Relaxed structures: La5PSe4

Films of La5PSe4 were cut with (001), (100) or (110) faces. Each has the bulk's composition, and bare surfaces. Indices refer to the conventional cell of the ordered crystal (I4/mmm). On the cubic axes of the simpler crystal in which P and Se aren't told apart, (001) is of the type {100}, (100) is of the type {110} and (110) is of the type {100}. The in-plane lattice was held at the bulk's, and all atoms relaxed.

La5PSe4 (I4/mmm), relaxed in r2SCAN:
{"group": "I4/mmm", "cell": {"a": 4.309, "c": 30.509}, "sites": [["La", "2a", 0, 0, 0], ["La", "4e", 0, 0, 0.2016], ["La", "4e", 0, 0, 0.4038], ["P", "2b", 0, 0, 0.5], ["Se", "4e", 0, 0, 0.1007], ["Se", "4e", 0, 0, 0.3018]]}

La5PSe4 (I4/mmm), relaxed in PBEsol:
{"group": "I4/mmm", "cell": {"a": 4.249, "c": 30.063}, "sites": [["La", "2a", 0, 0, 0], ["La", "4e", 0, 0, 0.2011], ["La", "4e", 0, 0, 0.4032], ["P", "2b", 0, 0, 0.5], ["Se", "4e", 0, 0, 0.1004], ["Se", "4e", 0, 0, 0.3014]]}

La5PSe4 (I4/mmm), relaxed in r2SCAN+rVV10:
{"group": "I4/mmm", "cell": {"a": 4.292, "c": 30.378}, "sites": [["La", "2a", 0, 0, 0], ["La", "4e", 0, 0, 0.2015], ["La", "4e", 0, 0, 0.4036], ["P", "2b", 0, 0, 0.5], ["Se", "4e", 0, 0, 0.1007], ["Se", "4e", 0, 0, 0.3018]]}

The (001) surface of La5PSe4 (I4/mmm), 15.0 Å film, relaxed in r2SCAN:
10
Lattice="4.3094 0 0 0 4.3094 0 0 0 25.0916" pbc="T T F"
Se 0 0 6.33
La 2.155 2.155 6.613
Se 2.155 2.155 9.533
La 0 0 9.571
P 0 0 12.546
La 2.155 2.155 12.546
La 0 0 15.52
Se 2.155 2.155 15.559
La 2.155 2.155 18.478
Se 0 0 18.761

The (001) surface of La5PSe4 (I4/mmm), 15.0 Å film, relaxed in PBEsol:
10
Lattice="4.2485 0 0 0 4.2485 0 0 0 25.0916" pbc="T T F"
Se 0 0 6.42
La 2.124 2.124 6.693
La 0 0 9.607
Se 2.124 2.124 9.577
P 0 0 12.546
La 2.124 2.124 12.546
La 0 0 15.484
Se 2.124 2.124 15.515
La 2.124 2.124 18.399
Se 0 0 18.672

The (001) surface of La5PSe4 (I4/mmm), 15.0 Å film, relaxed in r2SCAN+rVV10:
10
Lattice="4.2919 0 0 0 4.2919 0 0 0 25.0916" pbc="T T F"
Se 0 0 6.351
La 2.146 2.146 6.632
Se 2.146 2.146 9.544
La 0 0 9.579
P 0 0 12.546
La 2.146 2.146 12.546
La 0 0 15.513
Se 2.146 2.146 15.548
La 2.146 2.146 18.46
Se 0 0 18.74

The (100) surface of La5PSe4 (I4/mmm), 8.5 Å film, relaxed in r2SCAN:
40
Lattice="30.5089 0 0 0 4.3094 0 0 0 19.3731" pbc="T T F"
Se 12.176 2.155 6.343
Se 18.333 2.155 6.343
Se 6.062 2.155 6.403
Se 24.447 2.155 6.403
P 0 2.155 6.609
La 9.112 2.155 6.622
La 21.397 2.155 6.622
La 2.853 2.155 6.677
La 15.254 2.155 6.665
La 27.656 2.155 6.677
La 12.262 0 8.524
P 15.254 0 8.496
La 18.247 0 8.524
La 6.106 0 8.578
Se 9.173 0 8.64
Se 21.336 0 8.64
La 24.403 0 8.578
La 0 0 8.674
Se 3.053 0 8.681
Se 27.456 0 8.681
Se 6.081 2.155 10.733
Se 12.201 2.155 10.692
La 15.254 2.155 10.699
Se 18.308 2.155 10.692
Se 24.428 2.155 10.733
La 2.993 2.155 10.849
La 9.149 2.155 10.796
La 21.36 2.155 10.796
La 27.516 2.155 10.849
P 0 2.155 10.877
La 0 0 12.708
La 12.401 0 12.696
La 18.108 0 12.696
La 6.143 0 12.751
P 15.254 0 12.764
La 24.366 0 12.751
Se 3.079 0 13.031
Se 9.192 0 12.97
Se 21.317 0 12.97
Se 27.43 0 13.031

The (100) surface of La5PSe4 (I4/mmm), 8.5 Å film, relaxed in PBEsol:
40
Lattice="30.0631 0 0 0 4.2485 0 0 0 19.3731" pbc="T T F"
Se 5.977 2.124 6.433
Se 11.994 2.124 6.377
Se 18.069 2.124 6.377
Se 24.086 2.124 6.433
P 0 2.124 6.656
La 2.835 2.124 6.724
La 8.981 2.124 6.683
La 15.032 2.124 6.687
La 21.082 2.124 6.683
La 27.228 2.124 6.724
La 12.074 0 8.543
P 15.032 0 8.516
La 17.989 0 8.543
La 6.015 0 8.594
La 24.048 0 8.594
La 0 0 8.7
Se 3.005 0 8.698
Se 9.037 0 8.658
Se 21.026 0 8.658
Se 27.058 0 8.698
Se 5.995 2.124 10.715
Se 12.026 2.124 10.675
La 15.032 2.124 10.673
Se 18.037 2.124 10.675
Se 24.068 2.124 10.715
La 2.957 2.124 10.83
La 9.017 2.124 10.779
La 21.046 2.124 10.779
La 27.106 2.124 10.83
P 0 2.124 10.857
La 12.197 0 12.65
La 17.866 0 12.65
La 0 0 12.686
La 6.051 0 12.69
P 15.032 0 12.717
La 24.012 0 12.69
Se 9.054 0 12.94
Se 21.009 0 12.94
Se 3.038 0 12.996
Se 27.025 0 12.996

The (100) surface of La5PSe4 (I4/mmm), 8.5 Å film, relaxed in r2SCAN+rVV10:
40
Lattice="30.3779 0 0 0 4.2919 0 0 0 19.3731" pbc="T T F"
Se 12.123 2.146 6.349
Se 18.255 2.146 6.349
Se 6.033 2.146 6.408
Se 24.345 2.146 6.408
P 0 2.146 6.611
La 9.072 2.146 6.623
La 21.306 2.146 6.623
La 2.85 2.146 6.675
La 15.189 2.146 6.668
La 27.528 2.146 6.675
La 12.206 0 8.531
P 15.189 0 8.505
La 18.172 0 8.531
La 6.08 0 8.583
Se 9.134 0 8.643
Se 21.244 0 8.643
La 24.298 0 8.583
La 0 0 8.676
Se 3.041 0 8.682
Se 27.337 0 8.682
Se 6.055 2.146 10.73
Se 12.148 2.146 10.691
La 15.189 2.146 10.697
Se 18.23 2.146 10.691
Se 24.322 2.146 10.73
La 2.983 2.146 10.842
La 9.109 2.146 10.79
La 21.269 2.146 10.79
La 27.395 2.146 10.842
P 0 2.146 10.868
La 0 0 12.705
La 6.117 0 12.75
La 12.339 0 12.698
La 18.039 0 12.698
La 24.261 0 12.75
P 15.189 0 12.762
Se 3.066 0 13.024
Se 9.156 0 12.965
Se 21.222 0 12.965
Se 27.312 0 13.024

The (110) surface of La5PSe4 (I4/mmm), 9.0 Å film, relaxed in r2SCAN:
30
Lattice="6.0944 0 0 -3.0472 15.2545 0 0 0 19.0086" pbc="T T F"
Se 3.047 3.068 6.321
Se 0 6.07 6.312
Se 3.047 9.184 6.312
Se 0 12.186 6.321
P 0 0 6.446
La 0 2.915 6.59
La 3.047 6.129 6.628
La 0 9.125 6.628
La 3.047 12.339 6.59
La 3.047 0 6.654
La 0 0 9.504
P 3.047 0 9.504
La 3.047 2.944 9.504
Se 0 3.079 9.504
Se 3.047 6.033 9.504
La 0 6.163 9.504
La 3.047 9.091 9.504
Se 0 9.222 9.504
Se 3.047 12.176 9.504
La 0 12.31 9.504
La 3.047 0 12.354
La 0 2.915 12.419
La 3.047 6.129 12.381
La 0 9.125 12.381
La 3.047 12.339 12.419
P 0 0 12.563
Se 3.047 3.068 12.687
Se 0 6.07 12.696
Se 3.047 9.184 12.696
Se 0 12.186 12.687

The (110) surface of La5PSe4 (I4/mmm), 9.0 Å film, relaxed in PBEsol:
30
Lattice="6.0083 0 0 -3.0041 15.0315 0 0 0 19.0086" pbc="T T F"
Se 3.004 3.017 6.368
Se 0 5.989 6.364
Se 3.004 9.042 6.364
Se 0 12.015 6.368
P 0 0 6.493
La 0 2.893 6.626
La 3.004 12.138 6.626
La 3.004 0 6.681
La 3.004 6.028 6.655
La 0 9.003 6.655
La 0 0 9.504
P 3.004 0 9.504
La 3.004 2.921 9.504
Se 0 3.021 9.504
La 0 6.047 9.504
Se 3.004 5.967 9.504
La 3.004 8.985 9.504
Se 0 9.065 9.504
Se 3.004 12.011 9.504
La 0 12.111 9.504
La 3.004 0 12.327
La 0 2.893 12.383
La 3.004 6.028 12.353
La 0 9.003 12.353
La 3.004 12.138 12.383
P 0 0 12.516
Se 3.004 3.017 12.64
Se 0 5.989 12.644
Se 3.004 9.042 12.644
Se 0 12.015 12.64

The (110) surface of La5PSe4 (I4/mmm), 9.0 Å film, relaxed in r2SCAN+rVV10:
30
Lattice="6.0697 0 0 -3.0349 15.1889 0 0 0 19.0086" pbc="T T F"
Se 3.035 3.056 6.331
Se 0 6.044 6.322
Se 3.035 9.145 6.322
Se 0 12.133 6.331
P 0 0 6.452
La 0 2.91 6.597
La 3.035 6.102 6.634
La 0 9.087 6.634
La 3.035 12.279 6.597
La 3.035 0 6.658
La 0 0 9.504
P 3.035 0 9.504
La 3.035 2.937 9.504
Se 0 3.065 9.504
Se 3.035 6.01 9.504
La 0 6.133 9.504
La 3.035 9.056 9.504
Se 0 9.179 9.504
Se 3.035 12.124 9.504
La 0 12.252 9.504
La 3.035 0 12.35
La 0 2.91 12.412
La 3.035 6.102 12.375
La 0 9.087 12.375
La 3.035 12.279 12.412
P 0 0 12.557
Se 3.035 3.056 12.677
Se 0 6.044 12.687
Se 3.035 9.145 12.687
Se 0 12.133 12.677
